Si2AlMo2N5 (R3m)

This crystal was built from Ti2VMo2N5 (R3m; itself made from TiN by substitution) by replacing Ti by Si, then replacing V by Al.

Structure relaxed by PBEsol in our DFT code. Relaxed separately: the machine-learned potential PET-OMat-S.

Computing times, on virtual CPUs of a shared Intel Xeon (Granite Rapids) server
Method | k-points | One run
PBEsol (our DFT code) | 12×12×12 | 81 s on 2 CPUs
r2SCAN (our DFT code) | 12×12×12 | 3.8 min on 1 CPU
HSE06 (our DFT code) | 7×7×7 | 2.2 min on 4 CPUs
PET-OMat-S | n/a | under 1 s on 1 CPU
One run is the wall time to compute the 10-atom cell from scratch, at fixed geometry with those k-points, plus any analysis of its bands, orbitals and charges, which differs between methods.

A machine-learned potential finds that this structure, once disturbed, distorts and gains at least 155 meV per atom. The density of states is a broadened average over interpolated bands, and can be 20% or more from the value at the Fermi level itself.

Method | Formation energy (eV/atom) | Volume per atom (Å³) | Density of states at E_F (states/eV per atom)
PBEsol | −0.618 | 8.75 | 0.21
PET-OMat-S | −0.492 | 9.04 | n/a

It has no band gap in PBEsol, and the states at the Fermi level are mainly Mo d. Local-orbital PBEsol in the program SIESTA disagrees on the formation energy, giving −0.831 eV/atom.

At 0 K, PET-OMat-S finds it unstable, with imaginary vibration at the zone centre (down to 77i cm⁻¹).

Trigonal, R3m (No. 160, hexagonal axes), with a = 2.791 Å, c = 38.899 Å
N 3a (0, 0, 0.2880), 3a (0, 0, 0.9013), 3a (0, 0, 0.5076), 3a (0, 0, 0.0924), 3a (0, 0, 0.7062)
Si 3a (0, 0, 0.5979), 3a (0, 0, 0.4012)
Al 3a (0, 0, 0.2012)
Mo 3a (0, 0, 0.0005), 3a (0, 0, 0.8038)